Computed properties of Ca3Zn3Cd (Imm2)

Ca3Zn3Cd was derived from Ca3Zn4 (Immm) by replacing 25% of the Zn by Cd in an ordered pattern.

Method
The geometry is from r2SCAN (our DFT code, 500 eV cutoff) under symmetry constraints. Values from PBEsol (our DFT code), the machine-learned potential PET-MAD-S 1.6 and BEEF-vdW (VASP) follow a separate relaxation.

Computing times, on virtual CPUs of a shared AMD EPYC server
Method | k-points | One run
r2SCAN (our DFT code) | 9×9×9 | 2.8 min on 1 CPU
PBEsol (our DFT code) | 9×9×9 | 1.7 min on 1 CPU
BEEF-vdW (VASP) | 9×9×9 | not given
PET-MAD-S 1.6 | n/a | under 1 s on 1 CPU
One run is the wall time to compute the 7-atom cell from scratch, at fixed geometry with those k-points, plus any analysis of its bands, orbitals and charges, which differs between methods.

BEEF-vdW is a GGA with nonlocal correlation for dispersion forces, fitted with surface chemistry in mind. The density of states is a broadened average over interpolated bands, and can be 20% or more from the value at the Fermi level itself.

Properties
Property | r2SCAN | PBEsol | PET-MAD-S 1.6 | BEEF-vdW
Formation energy (eV/atom) | −0.260 | −0.230 | −0.264 | −0.268
Volume per atom (Å³) | 25.33 | 24.43 | 25.01 | 26.66
Bulk modulus (GPa) | 36 | 37 | 35 | n/a
Density of states within 0.4 eV of E_F (states/eV per atom) | 0.64 | 0.68 | n/a | 0.71
Shear modulus (GPa) | 17 | 17 | 17 | n/a
Debye temperature from elasticity (K) | 235 | 234 | 232 | n/a

It has no band gap in r2SCAN, and the states at the Fermi level are mainly Zn p and Ca d.

Stability
At 0 K, PBEsol finds no imaginary vibration at the zone centre, though PET-MAD-S 1.6 finds a vibration that is very soft or unstable. Its r2SCAN energy of mixing from Ca3Zn4 and Ca3Cd4 in the Immm structure is +20 meV/atom.

Structure
The crystal is orthorhombic (Imm2). Its primitive cell in POSCAR format:
Ca3Zn3Cd
1.0
-3.9711 0 0
0 4.4893 0
1.9855 -2.2446 -9.9451
Ca Cd Zn
3 1 3
Direct
0.9939 0.9939 0.9877
0.1925 0.6925 0.3849
0.8129 0.3129 0.6258
0.5644 0.5644 0.1287
0.4294 0.4294 0.8588
0.3651 0.8651 0.7303
0.6419 0.1419 0.2838